Relaxed structures: Li2AuCd

The amount of Hg in Li2AuCd was varied, by putting it in place of one Au atom in cells of 32 and 16 atoms. In each cell the atoms and the lattice relaxed.

Li2AuCd (Fm-3m), relaxed in WC (SIESTA):
{"group": "Fm-3m", "cell": {"a": 6.282}, "sites": [["Au", "4b", 0, 0, 0.5], ["Cd", "4a", 0, 0, 0], ["Li", "8c", 0.25, 0.25, 0.25]]}

Hg substituting for Au in Li2AuCd (Fm-3m), 12.5% Hg, relaxed in r2SCAN (VASP) (doubtful):
{"group": "Fm-3m", "cell": {"a": 12.692}, "sites": [["Au", "4a", 0, 0, 0], ["Au", "24d", 0, 0.25, 0.25], ["Cd", "8c", 0.25, 0.25, 0.25], ["Cd", "24e", 0, 0, 0.2467], ["Hg", "4b", 0, 0, 0.5], ["Li", "32f", 0.1256, 0.1256, 0.1256], ["Li", "32f", 0.1264, 0.1264, 0.3736]]}

Hg substituting for Au in Li2AuCd (Fm-3m), 12.5% Hg, relaxed in PBEsol (Quantum ESPRESSO):
{"group": "Fm-3m", "cell": {"a": 12.599}, "sites": [["Au", "4a", 0, 0, 0], ["Au", "24d", 0, 0.25, 0.25], ["Cd", "8c", 0.25, 0.25, 0.25], ["Cd", "24e", 0, 0, 0.2467], ["Hg", "4b", 0, 0, 0.5], ["Li", "32f", 0.1256, 0.1256, 0.1256], ["Li", "32f", 0.1267, 0.1267, 0.3733]]}

Hg substituting for Au in Li2AuCd (Fm-3m), 12.5% Hg, relaxed in WC (SIESTA):
{"group": "Fm-3m", "cell": {"a": 12.59}, "sites": [["Au", "4a", 0, 0, 0], ["Au", "24d", 0, 0.25, 0.25], ["Cd", "8c", 0.25, 0.25, 0.25], ["Cd", "24e", 0, 0, 0.2477], ["Hg", "4b", 0, 0, 0.5], ["Li", "32f", 0.1253, 0.1253, 0.1253], ["Li", "32f", 0.1263, 0.1263, 0.3737]]}

Hg substituting for Au in Li2AuCd (Fm-3m), 25% Hg, relaxed in r2SCAN (VASP):
{"group": "Pm-3m", "cell": {"a": 6.376}, "sites": [["Au", "3d", 0, 0, 0.5], ["Cd", "1a", 0, 0, 0], ["Cd", "3c", 0, 0.5, 0.5], ["Hg", "1b", 0.5, 0.5, 0.5], ["Li", "8g", 0.246, 0.246, 0.246]]}

Hg substituting for Au in Li2AuCd (Fm-3m), 25% Hg, relaxed in PBEsol (Quantum ESPRESSO):
{"group": "Pm-3m", "cell": {"a": 6.333}, "sites": [["Au", "3d", 0, 0, 0.5], ["Cd", "1a", 0, 0, 0], ["Cd", "3c", 0, 0.5, 0.5], ["Hg", "1b", 0.5, 0.5, 0.5], ["Li", "8g", 0.2461, 0.2461, 0.2461]]}

Hg substituting for Au in Li2AuCd (Fm-3m), 25% Hg, relaxed in WC (SIESTA):
{"group": "Pm-3m", "cell": {"a": 6.318}, "sites": [["Au", "3d", 0, 0, 0.5], ["Cd", "1a", 0, 0, 0], ["Cd", "3c", 0, 0.5, 0.5], ["Hg", "1b", 0.5, 0.5, 0.5], ["Li", "8g", 0.2468, 0.2468, 0.2468]]}
